Relaxed structures: Zr3S3Se2Te

In Zr3S3Se2Te, one Zr atom in 12 (next to 6 S) was replaced by Sc, Sb or Ta. All runs used one cell of 36 atoms, in which the atoms and the lattice relaxed.

Zr3S3Se2Te (P3m1), relaxed in rVV10:
{"group": "P3m1", "cell": {"a": 3.777, "c": 18.434}, "sites": [["S", "1a", 0, 0, 0.073], ["S", "1a", 0, 0, 0.7597], ["S", "1b", "1/3", "2/3", 0.9181], ["Se", "1b", "1/3", "2/3", 0.2327], ["Se", "1b", "1/3", "2/3", 0.5946], ["Te", "1a", 0, 0, 0.4245], ["Zr", "1c", "2/3", "1/3", 0.3178], ["Zr", "1c", "2/3", "1/3", 0.6843], ["Zr", "1c", "2/3", "1/3", 0.9953]]}

Zr3S3Se2Te (P3m1), relaxed in HSE06+D3(BJ):
{"group": "P3m1", "cell": {"a": 3.692, "c": 17.691}, "sites": [["S", "1a", 0, 0, 0.076], ["S", "1a", 0, 0, 0.76], ["S", "1b", "1/3", "2/3", 0.9162], ["Se", "1b", "1/3", "2/3", 0.2324], ["Se", "1b", "1/3", "2/3", 0.5902], ["Te", "1a", 0, 0, 0.4276], ["Zr", "1c", "2/3", "1/3", 0.3198], ["Zr", "1c", "2/3", "1/3", 0.6817], ["Zr", "1c", "2/3", "1/3", 0.996]]}

Sc substituting for Zr (next to 6 S) in Zr3S3Se2Te (P3m1), 1 in 12, relaxed in r2SCAN+D3(BJ):
{"group": "P3m1", "cell": {"a": 7.501, "c": 18.131}, "sites": [["S", "1b", "1/3", "2/3", 0.2404], ["S", "1b", "1/3", "2/3", 0.9247], ["S", "1c", "2/3", "1/3", 0.0815], ["S", "3d", 0.168, 0.336, 0.0799], ["S", "3d", 0.3332, 0.1666, 0.2403], ["S", "3d", 0.3365, 0.1682, 0.9261], ["Sc", "1a", 0, 0, 0.0031], ["Se", "1c", "2/3", "1/3", 0.4045], ["Se", "1c", "2/3", "1/3", 0.7684], ["Se", "3d", 0.1666, 0.3331, 0.7683], ["Se", "3d", "1/6", 0.3333, 0.4046], ["Te", "1b", "1/3", "2/3", 0.5776], ["Te", "3d", 0.3334, 0.1667, 0.5775], ["Zr", "1a", 0, 0, 0.315], ["Zr", "1a", 0, 0, 0.6845], ["Zr", "3d", 0.0001, 0.5, 0.315], ["Zr", "3d", 0.0002, 0.5001, 0.0037], ["Zr", "3d", 0.5, 0.0001, 0.6846]]}

Sc substituting for Zr (next to 6 S) in Zr3S3Se2Te (P3m1), 1 in 12, relaxed in rVV10:
{"group": "P3m1", "cell": {"a": 7.57, "c": 18.175}, "sites": [["S", "1b", "1/3", "2/3", 0.239], ["S", "1b", "1/3", "2/3", 0.9243], ["S", "1c", "2/3", "1/3", 0.0827], ["S", "3d", 0.1679, 0.3357, 0.081], ["S", "3d", 0.3332, 0.1666, 0.239], ["S", "3d", 0.3362, 0.1681, 0.9258], ["Sc", "1a", 0, 0, 0.0035], ["Se", "1c", "2/3", "1/3", 0.4055], ["Se", "1c", "2/3", "1/3", 0.7699], ["Se", "3d", 0.1665, 0.3331, 0.7699], ["Se", "3d", 0.1667, 0.3333, 0.4056], ["Te", "1b", "1/3", "2/3", 0.5759], ["Te", "3d", 0.3334, 0.1667, 0.5759], ["Zr", "1a", 0, 0, 0.3142], ["Zr", "1a", 0, 0, 0.6845], ["Zr", "3d", 0.0001, 0.5, 0.3142], ["Zr", "3d", 0.0002, 0.5001, 0.0042], ["Zr", "3d", 0.5, 0.0001, 0.6847]]}

Sc substituting for Zr (next to 6 S) in Zr3S3Se2Te (P3m1), 1 in 12, relaxed in r2SCAN+rVV10:
{"group": "P3m1", "cell": {"a": 7.509, "c": 18.178}, "sites": [["S", "1b", "1/3", "2/3", 0.2406], ["S", "1b", "1/3", "2/3", 0.9247], ["S", "1c", "2/3", "1/3", 0.0814], ["S", "3d", 0.168, 0.336, 0.0797], ["S", "3d", 0.3333, 0.1666, 0.2405], ["S", "3d", 0.3365, 0.1683, 0.9261], ["Sc", "1a", 0, 0, 0.003], ["Se", "1c", "2/3", "1/3", 0.4045], ["Se", "1c", "2/3", "1/3", 0.7682], ["Se", "3d", 0.1666, 0.3331, 0.7682], ["Se", "3d", 0.1667, 0.3333, 0.4045], ["Te", "1b", "1/3", "2/3", 0.5777], ["Te", "3d", 0.3334, 0.1667, 0.5777], ["Zr", "1a", 0, 0, 0.3152], ["Zr", "1a", 0, 0, 0.6845], ["Zr", "3d", 0.0001, 0.5, 0.3152], ["Zr", "3d", 0.0002, 0.5001, 0.0037], ["Zr", "3d", 0.5, 0.0001, 0.6846]]}

Sc substituting for Zr (next to 6 S) in Zr3S3Se2Te (P3m1), 1 in 12, relaxed in HSE06+D3(BJ):
{"group": "P3m1", "cell": {"a": 7.376, "c": 17.486}, "sites": [["S", "1b", "1/3", "2/3", 0.2385], ["S", "1b", "1/3", "2/3", 0.9214], ["S", "1c", "2/3", "1/3", 0.085], ["S", "3d", 0.1678, 0.3356, 0.0834], ["S", "3d", 0.3332, 0.1666, 0.2385], ["S", "3d", 0.3364, 0.1682, 0.9228], ["Sc", "1a", 0, 0, 0.0031], ["Se", "1c", "2/3", "1/3", 0.4098], ["Se", "1c", "2/3", "1/3", 0.7705], ["Se", "3d", 0.1665, 0.333, 0.7704], ["Se", "3d", 0.1667, 0.3333, 0.4099], ["Te", "1b", "1/3", "2/3", 0.5721], ["Te", "3d", 0.3334, 0.1667, 0.5721], ["Zr", "1a", 0, 0, 0.3165], ["Zr", "1a", 0, 0, 0.6827], ["Zr", "3d", 0.0001, 0.5, 0.3165], ["Zr", "3d", 0.0002, 0.5001, 0.0039], ["Zr", "3d", 0.5, 0.0001, 0.6828]]}

Sb substituting for Zr (next to 6 S) in Zr3S3Se2Te (P3m1), 1 in 12, relaxed in r2SCAN+D3(BJ):
{"group": "P3m1", "cell": {"a": 7.539, "c": 18.3}, "sites": [["S", "1b", "1/3", "2/3", 0.2423], ["S", "1b", "1/3", "2/3", 0.9265], ["S", "1c", "2/3", "1/3", 0.0809], ["S", "3d", 0.1697, 0.3394, 0.0807], ["S", "3d", 0.3333, 0.1666, 0.2425], ["S", "3d", 0.3406, 0.1703, 0.9264], ["Sb", "1a", 0, 0, 0.0033], ["Se", "1c", "2/3", "1/3", 0.4043], ["Se", "1c", "2/3", "1/3", 0.7654], ["Se", "3d", 0.1667, 0.3333, 0.7654], ["Se", "3d", 0.1667, 0.3335, 0.4043], ["Te", "1b", "1/3", "2/3", 0.5777], ["Te", "3d", 0.3334, 0.1667, 0.5777], ["Zr", "1a", 0, 0, 0.3164], ["Zr", "1a", 0, 0, 0.6827], ["Zr", "3d", 0.0001, 0.5001, 0.0041], ["Zr", "3d", 0.0001, 0.5001, 0.6828], ["Zr", "3d", 0.5001, 0.0001, 0.3163]]}

Sb substituting for Zr (next to 6 S) in Zr3S3Se2Te (P3m1), 1 in 12, relaxed in rVV10:
{"group": "P3m1", "cell": {"a": 7.613, "c": 18.29}, "sites": [["S", "1b", "1/3", "2/3", 0.2408], ["S", "1b", "1/3", "2/3", 0.9253], ["S", "1c", "2/3", "1/3", 0.0822], ["S", "3d", 0.1722, 0.3443, 0.0825], ["S", "3d", 0.3333, 0.1667, 0.2407], ["S", "3d", 0.3455, 0.1728, 0.9248], ["Sb", "1a", 0, 0, 0.0033], ["Se", "1c", "2/3", "1/3", 0.4053], ["Se", "1c", "2/3", "1/3", 0.7677], ["Se", "3d", 0.1667, 0.3333, 0.7678], ["Se", "3d", 0.1667, 0.3334, 0.4053], ["Te", "1b", "1/3", "2/3", 0.576], ["Te", "3d", 0.3333, 0.1667, 0.5761], ["Zr", "1a", 0, 0, 0.315], ["Zr", "1a", 0, 0, 0.6837], ["Zr", "3d", 0.0001, 0.5001, 0.6836], ["Zr", "3d", 0.0002, 0.5001, 0.0045], ["Zr", "3d", 0.5001, 0.0001, 0.3151]]}

Sb substituting for Zr (next to 6 S) in Zr3S3Se2Te (P3m1), 1 in 12, relaxed in r2SCAN+rVV10:
{"group": "P3m1", "cell": {"a": 7.545, "c": 18.355}, "sites": [["S", "1b", "1/3", "2/3", 0.2426], ["S", "1b", "1/3", "2/3", 0.9265], ["S", "1c", "2/3", "1/3", 0.0807], ["S", "3d", 0.1698, 0.3396, 0.0806], ["S", "3d", 0.3333, 0.1666, 0.2427], ["S", "3d", 0.3406, 0.1703, 0.9265], ["Sb", "1a", 0, 0, 0.0033], ["Se", "1c", "2/3", "1/3", 0.4043], ["Se", "1c", "2/3", "1/3", 0.7652], ["Se", "3d", 0.1667, 0.3333, 0.7651], ["Se", "3d", 0.1667, 0.3335, 0.4043], ["Te", "1b", "1/3", "2/3", 0.5778], ["Te", "3d", 0.3334, 0.1667, 0.5778], ["Zr", "1a", 0, 0, 0.3165], ["Zr", "1a", 0, 0, 0.6826], ["Zr", "3d", 0.0001, 0.5, 0.6827], ["Zr", "3d", 0.0001, 0.5001, 0.004], ["Zr", "3d", 0.5001, 0.0001, 0.3164]]}

Sb substituting for Zr (next to 6 S) in Zr3S3Se2Te (P3m1), 1 in 12, relaxed in HSE06+D3(BJ):
{"group": "P3m1", "cell": {"a": 7.416, "c": 17.63}, "sites": [["S", "1b", "1/3", "2/3", 0.2399], ["S", "1b", "1/3", "2/3", 0.923], ["S", "1c", "2/3", "1/3", 0.0843], ["S", "3d", 0.1697, 0.3394, 0.0839], ["S", "3d", 0.3332, 0.1666, 0.2402], ["S", "3d", 0.3405, 0.1703, 0.9232], ["Sb", "1a", 0, 0, 0.0033], ["Se", "1c", "2/3", "1/3", 0.4092], ["Se", "1c", "2/3", "1/3", 0.7682], ["Se", "3d", 0.1666, 0.3332, 0.768], ["Se", "3d", 0.1668, 0.3335, 0.4093], ["Te", "1b", "1/3", "2/3", 0.5726], ["Te", "3d", 0.3335, 0.1667, 0.5726], ["Zr", "1a", 0, 0, 0.3175], ["Zr", "1a", 0, 0, 0.6814], ["Zr", "3d", 0.0001, 0.5, 0.6815], ["Zr", "3d", 0.0001, 0.5, 0.0041], ["Zr", "3d", 0.5, 0.0001, 0.3174]]}

Ta substituting for Zr (next to 6 S) in Zr3S3Se2Te (P3m1), 1 in 12, relaxed in r2SCAN+D3(BJ):
{"group": "P3m1", "cell": {"a": 7.44, "c": 18.419}, "sites": [["S", "1b", "1/3", "2/3", 0.2406], ["S", "1b", "1/3", "2/3", 0.927], ["S", "1c", "2/3", "1/3", 0.0813], ["S", "3d", 0.1603, 0.3206, 0.0804], ["S", "3d", 0.3206, 0.1603, 0.928], ["S", "3d", 0.3332, 0.1666, 0.2409], ["Se", "1c", "2/3", "1/3", 0.4045], ["Se", "1c", "2/3", "1/3", 0.7666], ["Se", "3d", 0.1666, 0.3332, 0.7662], ["Se", "3d", 0.1668, 0.3336, 0.4046], ["Ta", "1a", 0, 0, 0.0042], ["Te", "1b", "1/3", "2/3", 0.5772], ["Te", "3d", 0.3335, 0.1668, 0.5771], ["Zr", "1a", 0, 0, 0.3165], ["Zr", "1a", 0, 0, 0.682], ["Zr", "3d", 0, 0.5, 0.0043], ["Zr", "3d", 0.5, 0, 0.6822], ["Zr", "3d", 0.5, 0, 0.3163]]}

Ta substituting for Zr (next to 6 S) in Zr3S3Se2Te (P3m1), 1 in 12, relaxed in rVV10:
{"group": "P3m1", "cell": {"a": 7.497, "c": 18.474}, "sites": [["S", "1b", "1/3", "2/3", 0.2388], ["S", "1b", "1/3", "2/3", 0.9265], ["S", "1c", "2/3", "1/3", 0.0825], ["S", "3d", 0.1607, 0.3214, 0.0818], ["S", "3d", 0.3214, 0.1607, 0.9272], ["S", "3d", 0.3331, 0.1666, 0.2392], ["Se", "1c", "2/3", "1/3", 0.4053], ["Se", "1c", "2/3", "1/3", 0.7688], ["Se", "3d", 0.1665, 0.3331, 0.7684], ["Se", "3d", 0.1668, 0.3336, 0.4054], ["Ta", "1a", 0, 0, 0.0046], ["Te", "1b", "1/3", "2/3", 0.5755], ["Te", "3d", 0.3335, 0.1668, 0.5754], ["Zr", "1a", 0, 0, 0.3154], ["Zr", "1a", 0, 0, 0.6825], ["Zr", "3d", 0.5, 0, 0.3151], ["Zr", "3d", 0.5, 0, 0.0047], ["Zr", "3d", 0.5, 0, 0.6828]]}

Ta substituting for Zr (next to 6 S) in Zr3S3Se2Te (P3m1), 1 in 12, relaxed in r2SCAN+rVV10:
{"group": "P3m1", "cell": {"a": 7.447, "c": 18.469}, "sites": [["S", "1b", "1/3", "2/3", 0.2409], ["S", "1b", "1/3", "2/3", 0.9271], ["S", "1c", "2/3", "1/3", 0.0812], ["S", "3d", 0.1603, 0.3205, 0.0802], ["S", "3d", 0.3205, 0.1603, 0.928], ["S", "3d", 0.3332, 0.1666, 0.2412], ["Se", "1c", "2/3", "1/3", 0.4045], ["Se", "1c", "2/3", "1/3", 0.7663], ["Se", "3d", 0.1666, 0.3332, 0.766], ["Se", "3d", 0.1668, 0.3336, 0.4046], ["Ta", "1a", 0, 0, 0.0041], ["Te", "1b", "1/3", "2/3", 0.5773], ["Te", "3d", 0.3335, 0.1667, 0.5773], ["Zr", "1a", 0, 0, 0.3167], ["Zr", "1a", 0, 0, 0.6819], ["Zr", "3d", 0, 0.5, 0.0042], ["Zr", "3d", 0.5, 0, 0.6821], ["Zr", "3d", 0.5, 0, 0.3165]]}

Ta substituting for Zr (next to 6 S) in Zr3S3Se2Te (P3m1), 1 in 12, relaxed in HSE06+D3(BJ):
{"group": "P3m1", "cell": {"a": 7.307, "c": 17.73}, "sites": [["S", "1b", "1/3", "2/3", 0.2381], ["S", "1b", "1/3", "2/3", 0.9229], ["S", "1c", "2/3", "1/3", 0.085], ["S", "3d", 0.1605, 0.321, 0.0839], ["S", "3d", 0.3207, 0.1603, 0.924], ["S", "3d", 0.333, 0.1665, 0.2386], ["Se", "1c", "2/3", "1/3", 0.4097], ["Se", "1c", "2/3", "1/3", 0.7696], ["Se", "3d", 0.1665, 0.333, 0.7691], ["Se", "3d", 0.1669, 0.3338, 0.4099], ["Ta", "1a", 0, 0, 0.004], ["Te", "1b", "1/3", "2/3", 0.5721], ["Te", "3d", 0.3336, 0.1668, 0.5719], ["Zr", "1a", 0, 0, 0.3181], ["Zr", "1a", 0, 0, 0.6805], ["Zr", "3d", 0.5, 0, 0.0041], ["Zr", "3d", 0.5, 0, 0.3176], ["Zr", "3d", 0.5, 0.0001, 0.6809]]}
